Relaxed structures: Ru2FeSn

In Ru2FeSn, every Fe atom was replaced by Co or Ta. Each began in the structure of Ru2FeSn, and the atoms and the lattice relaxed within its symmetry.

Ru2FeSn (Fm-3m), spin-polarized, relaxed in rev-vdW-DF2 (VASP):
{"group": "Fm-3m", "cell": {"a": 6.186}, "sites": [["Fe", "4a", 0, 0, 0], ["Ru", "8c", 0.25, 0.25, 0.25], ["Sn", "4b", 0, 0, 0.5]]}

Ru2FeSn (Fm-3m), spin-polarized, relaxed in PBE (CP2K):
{"group": "Fm-3m", "cell": {"a": 6.268}, "sites": [["Fe", "4a", 0, 0, 0], ["Ru", "8c", 0.25, 0.25, 0.25], ["Sn", "4b", 0, 0, 0.5]]}

Ru2CoSn (Fm-3m), spin-polarized, relaxed in PBEsol (our DFT code):
{"group": "Fm-3m", "cell": {"a": 6.114}, "sites": [["Co", "4a", 0, 0, 0], ["Ru", "8c", 0.25, 0.25, 0.25], ["Sn", "4b", 0, 0, 0.5]]}

Ru2CoSn (Fm-3m), spin-polarized, relaxed in rev-vdW-DF2 (VASP):
{"group": "Fm-3m", "cell": {"a": 6.145}, "sites": [["Co", "4a", 0, 0, 0], ["Ru", "8c", 0.25, 0.25, 0.25], ["Sn", "4b", 0, 0, 0.5]]}

Ru2CoSn (Fm-3m), spin-polarized, relaxed in r2SCAN (our DFT code) (doubtful):
{"group": "Fm-3m", "cell": {"a": 6.186}, "sites": [["Co", "4a", 0, 0, 0], ["Ru", "8c", 0.25, 0.25, 0.25], ["Sn", "4b", 0, 0, 0.5]]}

Ru2TaSn (Fm-3m), unstable to distortion according to a learned potential, relaxed in PBEsol (our DFT code):
{"group": "Fm-3m", "cell": {"a": 6.317}, "sites": [["Ru", "8c", 0.25, 0.25, 0.25], ["Sn", "4b", 0, 0, 0.5], ["Ta", "4a", 0, 0, 0]]}

Ru2TaSn (Fm-3m), unstable to distortion according to a learned potential, relaxed in r2SCAN (our DFT code):
{"group": "Fm-3m", "cell": {"a": 6.346}, "sites": [["Ru", "8c", 0.25, 0.25, 0.25], ["Sn", "4b", 0, 0, 0.5], ["Ta", "4a", 0, 0, 0]]}

Ru2TaSn (Fm-3m), held on the lattice of Ru2FeSn, relaxed in PBEsol (our DFT code):
{"group": "Fm-3m", "cell": {"a": 6.148}, "sites": [["Ru", "8c", 0.25, 0.25, 0.25], ["Sn", "4b", 0, 0, 0.5], ["Ta", "4a", 0, 0, 0]]}

Ru2TaSn (Fm-3m), held on the lattice of Ru2FeSn, relaxed in r2SCAN (our DFT code):
{"group": "Fm-3m", "cell": {"a": 6.184}, "sites": [["Ru", "8c", 0.25, 0.25, 0.25], ["Sn", "4b", 0, 0, 0.5], ["Ta", "4a", 0, 0, 0]]}
